TaSiGeC (R3m)

This crystal was modelled from SnSiGe2 (R3m; itself made from SiGe by substitution) by replacing 50% of the Ge by C in an ordered pattern, then replacing Sn by Ta.

Structure relaxed by PBE in the program Quantum ESPRESSO. Also run on that structure: LAK (VASP). Relaxed separately: the machine-learned potential PET-OMAD-S.

Computing times, on virtual CPUs of a shared server
Method | k-points | One run
PBE (Quantum ESPRESSO) | 11×11×11 | 4.7 min on 8 CPUs
LAK (VASP) | 11×11×11 | not given
PET-OMAD-S | n/a | under 1 s on 1 CPU
One run is the wall time to compute the 4-atom cell from scratch, at fixed geometry with those k-points, plus any analysis of its bands, orbitals and charges, which differs between methods.

A machine-learned potential finds that this structure, once disturbed, distorts and gains at least 65 meV per atom. The density of states is a broadened average over interpolated bands, and can be 20% or more from the value at the Fermi level itself. The formation energy's elemental references include diamond-cubic C. The Fermi velocity is from interpolated bands, which at times puts it 10 to 20% too low.

The crystal is trigonal (R3m). Its primitive cell in POSCAR format:
TaSiGeC
1.0
1.7449 -1.0074 -6.4346
-1.7449 -1.0074 -6.4346
0 2.0149 -6.4346
Si C Ge Ta
1 1 1 1
Direct
0.0215 0.0215 0.0215
0.119 0.119 0.119
0.6221 0.6221 0.6221
0.4874 0.4874 0.4874

Formation energy (eV/atom): PBE gives 0.297, PET-OMAD-S gives 0.294
Volume per atom (Å³): PBE gives 16.97, PET-OMAD-S gives 16.55
Density of states at E_F (states/eV per atom): PBE gives 0.42, LAK gives 0.32
Mean Fermi velocity (10⁵ m/s): PBE gives 5.5, LAK gives 6.4

It has no band gap in PBE.

At 0 K, PET-OMAD-S finds it unstable against strain. In PBE it is unstable against its elements.